Relaxed structures: ZrIn3

In ZrIn3, a fraction x of the Zr atoms was replaced by Hf. Every composition used one cell of 12 atoms with 3 of these sites, and the atoms and the lattice relaxed.

ZrIn3 (Fmmm), relaxed in r2SCAN (our DFT code):
{"group": "Fmmm", "cell": {"a": 6.012, "b": 6.019, "c": 9.896}, "sites": [["In", "4b", 0, 0, 0.5], ["In", "8f", 0.25, 0.25, 0.25], ["Zr", "4a", 0, 0, 0]]}

ZrIn3 (Fmmm), relaxed in PBEsol (our DFT code):
{"group": "Fmmm", "cell": {"a": 5.965, "b": 5.972, "c": 9.785}, "sites": [["In", "4b", 0, 0, 0.5], ["In", "8f", 0.25, 0.25, 0.25], ["Zr", "4a", 0, 0, 0]]}

ZrIn3 (Fmmm), relaxed in SG4 (VASP):
{"group": "Fmmm", "cell": {"a": 5.972, "b": 5.979, "c": 9.771}, "sites": [["In", "4b", 0, 0, 0.5], ["In", "8f", 0.25, 0.25, 0.25], ["Zr", "4a", 0, 0, 0]]}

ZrIn3 (Fmmm), relaxed in r2SCAN+SOC (our DFT code):
{"group": "Fmmm", "cell": {"a": 6.009, "b": 6.016, "c": 9.894}, "sites": [["In", "4b", 0, 0, 0.5], ["In", "8f", 0.25, 0.25, 0.25], ["Zr", "4a", 0, 0, 0]]}

ZrIn3 (Fmmm), relaxed in HSE06 (our DFT code):
{"group": "Fmmm", "cell": {"a": 6.007, "b": 6.015, "c": 9.884}, "sites": [["In", "4b", 0, 0, 0.5], ["In", "8f", 0.25, 0.25, 0.25], ["Zr", "4a", 0, 0, 0]]}

HfZr2In9 (Fmmm), relaxed in PBEsol (our DFT code):
{"group": "Fmmm", "cell": {"a": 5.961, "b": 9.76, "c": 17.904}, "sites": [["Hf", "4a", 0, 0, 0], ["In", "4b", 0, 0, 0.5], ["In", "8f", 0.25, 0.25, 0.25], ["In", "8i", 0, 0, 0.1665], ["In", "16j", 0.25, 0.25, 0.0833], ["Zr", "8i", 0, 0, 0.3333]]}

HfZr2In9 (Fmmm), relaxed in SG4 (VASP):
{"group": "Fmmm", "cell": {"a": 5.969, "b": 9.746, "c": 17.921}, "sites": [["Hf", "4a", 0, 0, 0], ["In", "4b", 0, 0, 0.5], ["In", "8f", 0.25, 0.25, 0.25], ["In", "8i", 0, 0, 0.1665], ["In", "16j", 0.25, 0.25, 0.0833], ["Zr", "8i", 0, 0, 0.3333]]}

HfZr2In9 (Fmmm), relaxed in r2SCAN+SOC (our DFT code):
{"group": "Fmmm", "cell": {"a": 6.002, "b": 9.864, "c": 18.03}, "sites": [["Hf", "4a", 0, 0, 0], ["In", "4b", 0, 0, 0.5], ["In", "8f", 0.25, 0.25, 0.25], ["In", "8i", 0, 0, 0.1663], ["In", "16j", 0.25, 0.25, 0.0832], ["Zr", "8i", 0, 0, 0.3333]]}

HfZr2In9 (Fmmm), relaxed in HSE06 (our DFT code):
{"group": "Fmmm", "cell": {"a": 6.005, "b": 9.863, "c": 18.041}, "sites": [["Hf", "4a", 0, 0, 0], ["In", "4b", 0, 0, 0.5], ["In", "8f", 0.25, 0.25, 0.25], ["In", "8i", 0, 0, 0.1667], ["In", "16j", 0.25, 0.25, 0.0833], ["Zr", "8i", 0, 0, 0.3335]]}

Hf2ZrIn9 (Fmmm), relaxed in PBEsol (our DFT code):
{"group": "Fmmm", "cell": {"a": 5.958, "b": 9.737, "c": 17.896}, "sites": [["Hf", "8i", 0, 0, 0.1666], ["In", "4a", 0, 0, 0], ["In", "8f", 0.25, 0.25, 0.25], ["In", "8i", 0, 0, 0.3331], ["In", "16j", 0.25, 0.25, 0.0834], ["Zr", "4b", 0, 0, 0.5]]}

Hf2ZrIn9 (Fmmm), relaxed in SG4 (VASP):
{"group": "Fmmm", "cell": {"a": 5.964, "b": 9.721, "c": 17.912}, "sites": [["Hf", "8i", 0, 0, 0.1666], ["In", "4a", 0, 0, 0], ["In", "8f", 0.25, 0.25, 0.25], ["In", "8i", 0, 0, 0.3331], ["In", "16j", 0.25, 0.25, 0.0834], ["Zr", "4b", 0, 0, 0.5]]}

HfIn3 (Fmmm), relaxed in r2SCAN (our DFT code):
{"group": "Fmmm", "cell": {"a": 5.992, "b": 6.002, "c": 9.809}, "sites": [["Hf", "4a", 0, 0, 0], ["In", "4b", 0, 0, 0.5], ["In", "8f", 0.25, 0.25, 0.25]]}

HfIn3 (Fmmm), relaxed in PBEsol (our DFT code):
{"group": "Fmmm", "cell": {"a": 5.954, "b": 5.963, "c": 9.712}, "sites": [["Hf", "4a", 0, 0, 0], ["In", "4b", 0, 0, 0.5], ["In", "8f", 0.25, 0.25, 0.25]]}

HfIn3 (Fmmm), relaxed in SG4 (VASP):
{"group": "Fmmm", "cell": {"a": 5.96, "b": 5.968, "c": 9.695}, "sites": [["Hf", "4a", 0, 0, 0], ["In", "4b", 0, 0, 0.5], ["In", "8f", 0.25, 0.25, 0.25]]}

HfIn3 (Fmmm), relaxed in r2SCAN+SOC (our DFT code):
{"group": "Fmmm", "cell": {"a": 5.989, "b": 5.998, "c": 9.804}, "sites": [["Hf", "4a", 0, 0, 0], ["In", "4b", 0, 0, 0.5], ["In", "8f", 0.25, 0.25, 0.25]]}

HfIn3 (Fmmm), relaxed in HSE06 (our DFT code):
{"group": "Fmmm", "cell": {"a": 6.001, "b": 6.012, "c": 9.82}, "sites": [["Hf", "4a", 0, 0, 0], ["In", "4b", 0, 0, 0.5], ["In", "8f", 0.25, 0.25, 0.25]]}
